Relaxed structures: NbWSe4

In NbWSe4, one W atom in 4 was replaced by Ga, Mo or Sb. All runs used one cell of 24 atoms, in which the atoms and the lattice relaxed.

Ga substituting for W in NbWSe4 (P-6m2), 1 in 4, relaxed in PBE+D3(BJ) (VASP):
{"group": "P-6m2", "cell": {"a": 6.807, "c": 12.527}, "sites": [["Ga", "1a", 0, 0, 0], ["Nb", "1f", "2/3", "1/3", 0.5], ["Nb", "3k", 0.1681, 0.3363, 0.5], ["Se", "2g", 0, 0, 0.3665], ["Se", "2i", "2/3", "1/3", 0.1292], ["Se", "6n", 0.171, 0.3421, 0.1324], ["Se", "6n", 0.5004, 0.0007, 0.3648], ["W", "3j", 0.0056, 0.5028, 0]]}

Mo substituting for W in NbWSe4 (P-6m2), 1 in 4, relaxed in PBE+D3(BJ) (VASP):
{"group": "P-6m2", "cell": {"a": 6.697, "c": 12.638}, "sites": [["Mo", "1a", 0, 0, 0], ["Nb", "1f", "2/3", "1/3", 0.5], ["Nb", "3k", 0.1667, 0.3333, 0.5], ["Se", "2g", 0, 0, 0.3648], ["Se", "2i", "2/3", "1/3", 0.1309], ["Se", "6n", 0, 0.5, 0.3648], ["Se", "6n", 0.1666, 0.3332, 0.1311], ["W", "3j", 0.0012, 0.5006, 0]]}

Sb substituting for W in NbWSe4 (P-6m2), 1 in 4, relaxed in PBE+D3(BJ) (VASP):
{"group": "P-6m2", "cell": {"a": 6.879, "c": 12.478}, "sites": [["Nb", "1f", "2/3", "1/3", 0.5], ["Nb", "3k", 0.1674, 0.3348, 0.5], ["Sb", "1a", 0, 0, 0], ["Se", "2g", 0, 0, 0.3663], ["Se", "2i", "2/3", "1/3", 0.1281], ["Se", "6n", 0.1779, 0.3557, 0.1356], ["Se", "6n", 0.5004, 0.0008, 0.3657], ["W", "3j", 0.0079, 0.5039, 0]]}
